Relaxed structures: SiC

Hydrostatic pressure was applied to SiC. The atoms and the lattice relaxed at each pressure.

SiC (P3m1), relaxed in PBEsol (VASP):
{"group": "P3m1", "cell": {"a": 3.08, "c": 12.6}, "sites": [["C", "1a", 0, 0, 0.5496], ["C", "1a", 0, 0, 0.9505], ["C", "1b", "1/3", "2/3", 0.1501], ["C", "1b", "1/3", "2/3", 0.7501], ["C", "1c", "2/3", "1/3", 0.3499], ["Si", "1a", 0, 0, 0.3997], ["Si", "1a", 0, 0, 0.8001], ["Si", "1b", "1/3", "2/3", 0.0002], ["Si", "1b", "1/3", "2/3", 0.5998], ["Si", "1c", "2/3", "1/3", 0.1999]]}

SiC (P3m1), at 2.5 GPa, relaxed in PBEsol (VASP):
{"group": "P3m1", "cell": {"a": 3.069, "c": 12.553}, "sites": [["C", "1a", 0, 0, 0.5497], ["C", "1a", 0, 0, 0.9505], ["C", "1b", "1/3", "2/3", 0.1501], ["C", "1b", "1/3", "2/3", 0.7501], ["C", "1c", "2/3", "1/3", 0.3499], ["Si", "1a", 0, 0, 0.3997], ["Si", "1a", 0, 0, 0.8001], ["Si", "1b", "1/3", "2/3", 0.0002], ["Si", "1b", "1/3", "2/3", 0.5998], ["Si", "1c", "2/3", "1/3", 0.1999]]}

SiC (P3m1), at 5 GPa, relaxed in PBEsol (VASP):
{"group": "P3m1", "cell": {"a": 3.058, "c": 12.509}, "sites": [["C", "1a", 0, 0, 0.5497], ["C", "1a", 0, 0, 0.9505], ["C", "1b", "1/3", "2/3", 0.1501], ["C", "1b", "1/3", "2/3", 0.7501], ["C", "1c", "2/3", "1/3", 0.3499], ["Si", "1a", 0, 0, 0.3997], ["Si", "1a", 0, 0, 0.8001], ["Si", "1b", "1/3", "2/3", 0.0002], ["Si", "1b", "1/3", "2/3", 0.5998], ["Si", "1c", "2/3", "1/3", 0.1999]]}

SiC (P3m1), at 7.5 GPa, relaxed in PBEsol (VASP):
{"group": "P3m1", "cell": {"a": 3.048, "c": 12.466}, "sites": [["C", "1a", 0, 0, 0.5497], ["C", "1a", 0, 0, 0.9505], ["C", "1b", "1/3", "2/3", 0.1501], ["C", "1b", "1/3", "2/3", 0.7501], ["C", "1c", "2/3", "1/3", 0.3499], ["Si", "1a", 0, 0, 0.3997], ["Si", "1a", 0, 0, 0.8001], ["Si", "1b", "1/3", "2/3", 0.0002], ["Si", "1b", "1/3", "2/3", 0.5998], ["Si", "1c", "2/3", "1/3", 0.1999]]}
